Relaxed structures: InGaS2

In InGaS2, every In atom was replaced by Li, Cu or Ag. Each began in the structure of InGaS2, and the atoms and the lattice relaxed within its symmetry.

InGaS2 (Pmn21), relaxed in RPBE+D3 (VASP):
{"group": "Pmn2_1", "cell": {"a": 3.819, "b": 4.612, "c": 10.258}, "sites": [["Ga", "2a", 0, 0.6145, 0.8764], ["In", "2a", 0, 0.8603, 0.1106], ["S", "2a", 0, 0.6943, 0.3513], ["S", "2a", 0, 0.7828, 0.6617]]}

InGaS2 (Pmn21), relaxed in LDA (CP2K):
{"group": "Pmn2_1", "cell": {"a": 3.742, "b": 4.408, "c": 10.072}, "sites": [["Ga", "2a", 0, 0.6135, 0.8761], ["In", "2a", 0, 0.8569, 0.1117], ["S", "2a", 0, 0.7078, 0.354], ["S", "2a", 0, 0.7681, 0.6582]]}

LiGaS2 (Amm2), unstable to distortion according to a learned potential, relaxed in r2SCAN (our DFT code):
{"group": "Amm2", "cell": {"a": 3.668, "b": 3.523, "c": 11.871}, "sites": [["Ga", "2b", 0.5, 0, 0.1869], ["Li", "2a", 0, 0, 0.9492], ["S", "2a", 0, 0, 0.3009], ["S", "2b", 0.5, 0, 0.563]]}

CuGaS2 (Pmn21), relaxed in RPBE+D3 (VASP):
{"group": "Pmn2_1", "cell": {"a": 3.498, "b": 3.495, "c": 10.612}, "sites": [["Cu", "2a", 0, 0.7486, 0.131], ["Ga", "2a", 0, 0.7518, 0.8722], ["S", "2a", 0, 0.7483, 0.3571], ["S", "2a", 0, 0.7517, 0.6397]]}

CuGaS2 (Pmn21), relaxed in LDA (CP2K):
{"group": "Pmn2_1", "cell": {"a": 3.439, "b": 3.437, "c": 10.34}, "sites": [["Cu", "2a", 0, 0.7509, 0.1291], ["Ga", "2a", 0, 0.7491, 0.8815], ["S", "2a", 0, 0.749, 0.6393], ["S", "2a", 0, 0.7511, 0.3501]]}

AgGaS2 (Amm2), unstable to distortion according to a learned potential, relaxed in PBEsol (our DFT code):
{"group": "Amm2", "cell": {"a": 3.492, "b": 3.478, "c": 12.484}, "sites": [["Ag", "2b", 0.5, 0, 0.8739], ["Ga", "2a", 0, 0, 0.1625], ["S", "2a", 0, 0, 0.3509], ["S", "2b", 0.5, 0, 0.6126]]}

AgGaS2 (Amm2), unstable to distortion according to a learned potential, relaxed in r2SCAN (our DFT code):
{"group": "Amm2", "cell": {"a": 3.522, "b": 3.505, "c": 12.73}, "sites": [["Ag", "2b", 0.5, 0, 0.8752], ["Ga", "2a", 0, 0, 0.1637], ["S", "2a", 0, 0, 0.3472], ["S", "2b", 0.5, 0, 0.6138]]}

AgGaS2 (Pmn21), held on the lattice of InGaS2, relaxed in PBEsol (our DFT code):
{"group": "Pmn2_1", "cell": {"a": 3.775, "b": 4.464, "c": 10.137}, "sites": [["Ag", "2a", 0, 0.7704, 0.2129], ["Ga", "2a", 0, 0.6616, 0.7782], ["S", "2a", 0, 0.4279, 0.3985], ["S", "2a", 0, 0.9655, 0.6104]]}

AgGaS2 (Pmn21), held on the lattice of InGaS2, relaxed in r2SCAN (our DFT code):
{"group": "Pmn2_1", "cell": {"a": 3.786, "b": 4.818, "c": 10.113}, "sites": [["Ag", "2a", 0, 0.7606, 0.2081], ["Ga", "2a", 0, 0.6955, 0.7845], ["S", "2a", 0, 0.4359, 0.3927], ["S", "2a", 0, 0.9631, 0.6148]]}
